Relaxed structures: ZrPI

Biaxial strain was applied to a sheet of ZrPI in its plane. Positive strain is tensile. Only the atoms relaxed in the strained cells.

A sheet of ZrPI, relaxed in PBEsol (VASP):
3
Lattice="3.839 0 0 -1.9195 3.3247 0 0 0 16.2937" pbc="T T F"
I 0 2.216 6.513
Zr 1.92 1.108 8.573
P 0 0 9.766

A sheet of ZrPI, relaxed in LDA (our DFT code):
3
Lattice="3.8039 0 0 -1.902 3.2943 0 0 0 16.2937" pbc="T T F"
I 0 2.196 6.526
Zr 1.902 1.098 8.567
P 0 0 9.759

A sheet of ZrPI, +1% biaxial strain in its plane, relaxed in PBEsol (VASP):
3
Lattice="3.8776 0 0 -1.9388 3.3581 0 0 0 16.2937" pbc="T T F"
I 0 2.239 6.53
Zr 1.939 1.119 8.578
P 0 0 9.743

A sheet of ZrPI, +1% biaxial strain in its plane, relaxed in LDA (our DFT code):
3
Lattice="3.8422 0 0 -1.9211 3.3275 0 0 0 16.2937" pbc="T T F"
I 0 2.218 6.543
Zr 1.921 1.109 8.572
P 0 0 9.737

A sheet of ZrPI, +1% biaxial strain in its plane, relaxed in r2SCAN (our DFT code):
3
Lattice="3.9588 0 0 -1.9794 3.4284 0 0 0 16.2937" pbc="T T F"
I 0 2.286 6.528
Zr 1.979 1.143 8.604
P 0 0 9.719

A sheet of ZrPI, +2% biaxial strain in its plane, relaxed in PBEsol (VASP):
3
Lattice="3.916 0 0 -1.958 3.3913 0 0 0 16.2937" pbc="T T F"
I 0 2.261 6.547
Zr 1.958 1.13 8.584
P 0 0 9.721

A sheet of ZrPI, +2% biaxial strain in its plane, relaxed in LDA (our DFT code):
3
Lattice="3.8803 0 0 -1.9401 3.3604 0 0 0 16.2937" pbc="T T F"
I 0 2.24 6.56
Zr 1.94 1.12 8.577
P 0 0 9.714

A sheet of ZrPI, +2% biaxial strain in its plane, relaxed in r2SCAN (our DFT code):
3
Lattice="3.998 0 0 -1.999 3.4624 0 0 0 16.2937" pbc="T T F"
I 0 2.308 6.545
Zr 1.999 1.154 8.61
P 0 0 9.696

A sheet of ZrPI, +3% biaxial strain in its plane, relaxed in PBEsol (VASP):
3
Lattice="3.9544 0 0 -1.9772 3.4246 0 0 0 16.2937" pbc="T T F"
I 0 2.283 6.564
Zr 1.977 1.142 8.59
P 0 0 9.698

A sheet of ZrPI, +3% biaxial strain in its plane, relaxed in LDA (our DFT code):
3
Lattice="3.9183 0 0 -1.9592 3.3934 0 0 0 16.2937" pbc="T T F"
I 0 2.262 6.577
Zr 1.959 1.131 8.583
P 0 0 9.691

A sheet of ZrPI, +3% biaxial strain in its plane, relaxed in r2SCAN (our DFT code):
3
Lattice="4.0372 0 0 -2.0186 3.4963 0 0 0 16.2937" pbc="T T F"
I 0 2.331 6.561
Zr 2.019 1.165 8.616
P 0 0 9.674
